Relaxed structures: Pt3NiSi4

Films of Pt3NiSi4 with (010) faces were cut to different thicknesses. Each has the bulk's composition, and bare surfaces. Indices refer to the conventional cell of the ordered crystal (P21/m). The in-plane lattice was held at the bulk's, and all atoms relaxed.

Pt3NiSi4 (P21/m), relaxed in r2SCAN:
{"group": "P2_1/m", "cell": {"a": 5.48, "b": 3.533, "c": 11.811, "beta": 90.22}, "sites": [["Ni", "2e", 0.4972, 0.25, 0.5922], ["Pt", "2e", 0.0006, 0.75, 0.3519], ["Pt", "2e", 0.0064, 0.25, 0.1554], ["Pt", "2e", 0.4948, 0.75, 0.901], ["Si", "2e", 0.1789, 0.75, 0.0408], ["Si", "2e", 0.2006, 0.75, 0.5405], ["Si", "2e", 0.3302, 0.25, 0.3028], ["Si", "2e", 0.3356, 0.25, 0.7782]]}

The (010) surface of Pt3NiSi4 (P21/m), 3.5 Å film, relaxed in r2SCAN:
16
Lattice="11.8108 0.0003 0 -0.0209 5.4787 0 0 0 14.7683" pbc="T T F"
Si 8.544 1.362 6.027
Si 5.015 4.026 6.218
Ni 6.528 2.316 6.404
Si 0.077 4.462 6.648
Pt 7.103 5.134 7.011
Si 3.559 2.202 7.066
Pt 10.379 2.595 7.077
Pt 9.821 5.292 7.261
Pt 1.969 0.187 7.507
Pt 1.411 2.884 7.692
Si 8.231 3.277 7.703
Pt 4.687 0.345 7.757
Si 11.713 1.017 8.121
Ni 5.262 3.163 8.364
Si 6.775 1.453 8.551
Si 3.245 4.117 8.741

The (010) surface of Pt3NiSi4 (P21/m), 3.5 Å film, relaxed in PBEsol:
16
Lattice="11.7321 0.0001 0 -0.0209 5.449 0 0 0 14.7683" pbc="T T F"
Si 8.489 1.356 6.006
Si 4.967 4.021 6.21
Ni 6.468 2.292 6.405
Si 0.077 4.443 6.621
Pt 7.048 5.101 6.979
Si 3.532 2.191 7.055
Pt 10.318 2.576 7.057
Pt 9.744 5.26 7.278
Pt 1.967 0.189 7.49
Pt 1.393 2.873 7.712
Si 8.179 3.258 7.713
Pt 4.663 0.348 7.79
Si 11.634 1.006 8.148
Ni 5.243 3.157 8.363
Si 6.744 1.428 8.558
Si 3.222 4.093 8.763

The (010) surface of Pt3NiSi4 (P21/m), 5.3 Å film, relaxed in r2SCAN:
24
Lattice="11.8108 0.0003 0 -0.0209 5.4787 0 0 0 16.5367" pbc="T T F"
Si 11.432 4.53 6.498
Si 3.408 1.82 6.607
Si 9.062 1.834 6.642
Pt 1.208 2.732 6.62
Si 5.497 4.332 6.647
Pt 7.611 5.404 6.627
Pt 1.795 5.468 6.634
Ni 6.989 2.695 6.938
Pt 4.168 0.008 8.268
Pt 10.064 0.028 8.268
Si 6.339 1.017 8.268
Si 0.506 1.06 8.268
Ni 4.75 2.733 8.268
Pt 10.644 2.768 8.268
Si 2.555 3.729 8.268
Si 8.365 3.805 8.268
Ni 6.989 2.695 9.599
Si 3.408 1.82 9.929
Si 9.062 1.834 9.895
Pt 1.208 2.732 9.916
Si 5.497 4.332 9.89
Pt 7.611 5.404 9.909
Pt 1.795 5.468 9.902
Si 11.432 4.53 10.038

The (010) surface of Pt3NiSi4 (P21/m), 5.3 Å film, relaxed in PBEsol:
24
Lattice="11.7321 0.0001 0 -0.0209 5.449 0 0 0 16.5367" pbc="T T F"
Si 11.34 4.504 6.492
Si 3.409 1.816 6.588
Si 9.015 1.827 6.633
Pt 1.2 2.709 6.61
Si 5.435 4.313 6.63
Pt 1.792 5.429 6.621
Pt 7.562 5.369 6.618
Ni 6.935 2.676 6.913
Pt 4.13 0.021 8.268
Pt 9.989 0.039 8.268
Si 0.517 1.048 8.268
Si 6.306 1.011 8.268
Ni 4.725 2.726 8.268
Pt 10.582 2.764 8.268
Si 2.533 3.702 8.268
Si 8.294 3.781 8.268
Ni 6.935 2.676 9.623
Si 3.409 1.816 9.949
Si 9.015 1.827 9.903
Pt 1.2 2.709 9.927
Si 5.435 4.313 9.907
Pt 1.792 5.429 9.915
Pt 7.562 5.369 9.919
Si 11.34 4.504 10.045

The (010) surface of Pt3NiSi4 (P21/m), 7.1 Å film, relaxed in r2SCAN:
32
Lattice="11.8108 0.0003 0 -0.0209 5.4787 0 0 0 18.3051" pbc="T T F"
Si 11.521 4.533 6.448
Si 5.236 4.107 6.539
Si 8.896 1.71 6.64
Si 3.548 2.012 6.635
Pt 7.403 5.273 6.61
Pt 1.854 0.027 6.675
Pt 1.292 2.752 6.7
Ni 6.89 2.637 7.022
Pt 10.628 2.731 8.113
Pt 10.001 5.466 8.145
Pt 4.172 0.078 8.156
Si 8.335 3.761 8.208
Si 0.519 1.044 8.282
Si 6.361 0.966 8.35
Si 2.558 3.749 8.378
Ni 4.744 2.772 8.535
Ni 7.046 2.707 9.77
Si 9.232 1.73 9.927
Si 11.271 4.435 10.023
Si 5.429 4.513 9.955
Si 3.455 1.718 10.097
Pt 7.618 5.401 10.149
Pt 1.789 0.013 10.16
Pt 1.161 2.748 10.192
Ni 4.9 2.842 11.283
Pt 10.498 2.727 11.605
Pt 9.936 5.452 11.631
Pt 4.387 0.206 11.695
Si 8.242 3.467 11.67
Si 2.894 3.769 11.665
Si 6.554 1.372 11.766
Si 0.269 0.946 11.857

The (010) surface of Pt3NiSi4 (P21/m), 7.1 Å film, relaxed in PBEsol:
32
Lattice="11.7321 0.0001 0 -0.0209 5.449 0 0 0 18.3051" pbc="T T F"
Si 11.449 4.522 6.452
Si 8.856 1.726 6.608
Si 3.54 1.975 6.642
Si 5.188 4.168 6.551
Pt 7.359 5.274 6.587
Pt 1.883 0.017 6.66
Pt 1.292 2.733 6.69
Ni 6.814 2.631 6.955
Pt 9.947 0.003 8.134
Pt 10.569 2.733 8.104
Pt 4.114 0.072 8.242
Si 8.255 3.742 8.187
Si 0.536 1.033 8.284
Si 6.303 0.981 8.326
Si 2.528 3.706 8.403
Ni 4.721 2.758 8.529
Ni 6.99 2.691 9.776
Si 9.184 1.743 9.902
Si 11.176 4.416 10.021
Si 5.408 4.468 9.979
Si 3.456 1.707 10.118
Pt 7.597 5.377 10.063
Pt 1.142 2.716 10.201
Pt 1.765 5.446 10.171
Ni 4.897 2.818 11.35
Pt 10.419 2.716 11.615
Pt 9.828 5.432 11.645
Pt 4.352 0.175 11.718
Si 8.171 3.474 11.663
Si 2.855 3.723 11.698
Si 6.523 1.281 11.754
Si 0.263 0.927 11.853

The (010) surface of Pt3NiSi4 (P21/m), 8.8 Å film, relaxed in r2SCAN:
40
Lattice="11.8108 0.0003 0 -0.0209 5.4787 0 0 0 20.0734" pbc="T T F"
Si 11.497 4.523 6.462
Pt 1.878 0.001 6.648
Si 9 1.781 6.558
Si 3.493 1.887 6.615
Si 5.415 4.293 6.608
Pt 1.234 2.732 6.653
Pt 7.538 5.361 6.671
Ni 6.93 2.663 6.862
Si 0.478 1.018 8.205
Pt 10.595 2.721 8.225
Pt 10.012 5.452 8.179
Pt 4.19 0.033 8.255
Si 6.374 1.076 8.318
Si 2.587 3.722 8.267
Si 8.288 3.708 8.259
Ni 4.789 2.764 8.429
Pt 7.715 0.01 10.037
Pt 1.801 0.054 10.037
Si 3.484 1.798 10.037
Si 9.262 1.828 10.037
Pt 1.139 2.785 10.037
Ni 7.04 2.753 10.037
Si 5.441 4.436 10.037
Si 11.279 4.518 10.037
Ni 4.789 2.764 11.645
Pt 4.19 0.033 11.818
Si 6.374 1.076 11.756
Pt 10.595 2.721 11.848
Si 2.587 3.722 11.806
Si 8.288 3.708 11.815
Si 0.478 1.018 11.868
Pt 10.012 5.452 11.894
Ni 6.93 2.663 13.211
Pt 1.878 0.001 13.425
Pt 1.234 2.732 13.42
Pt 7.538 5.361 13.403
Si 9 1.781 13.516
Si 3.493 1.887 13.459
Si 5.415 4.293 13.465
Si 11.497 4.523 13.611

The (010) surface of Pt3NiSi4 (P21/m), 8.8 Å film, relaxed in PBEsol:
40
Lattice="11.7321 0.0001 0 -0.0209 5.449 0 0 0 20.0734" pbc="T T F"
Si 8.931 1.751 6.547
Si 11.43 4.502 6.461
Pt 1.904 0.004 6.636
Si 3.535 1.922 6.616
Si 5.301 4.245 6.582
Pt 1.256 2.717 6.654
Pt 7.448 5.31 6.655
Ni 6.852 2.632 6.831
Si 0.487 1.007 8.198
Pt 10.529 2.715 8.201
Si 8.205 3.678 8.248
Pt 9.927 5.429 8.166
Pt 4.162 0.063 8.265
Si 6.353 1.075 8.336
Si 2.569 3.711 8.296
Ni 4.778 2.771 8.489
Pt 1.788 0.028 10.037
Si 3.447 1.781 10.037
Si 9.227 1.819 10.037
Pt 1.101 2.743 10.037
Ni 6.996 2.725 10.037
Si 5.421 4.44 10.037
Si 11.171 4.485 10.037
Pt 7.677 5.439 10.037
Ni 4.778 2.771 11.584
Si 6.353 1.075 11.737
Pt 4.162 0.063 11.809
Si 2.569 3.711 11.778
Si 8.205 3.678 11.826
Si 0.487 1.007 11.876
Pt 10.529 2.715 11.872
Pt 9.927 5.429 11.908
Ni 6.852 2.632 13.242
Pt 1.904 0.004 13.437
Pt 1.256 2.717 13.42
Pt 7.448 5.31 13.418
Si 8.931 1.751 13.526
Si 3.535 1.922 13.457
Si 5.301 4.245 13.491
Si 11.43 4.502 13.613
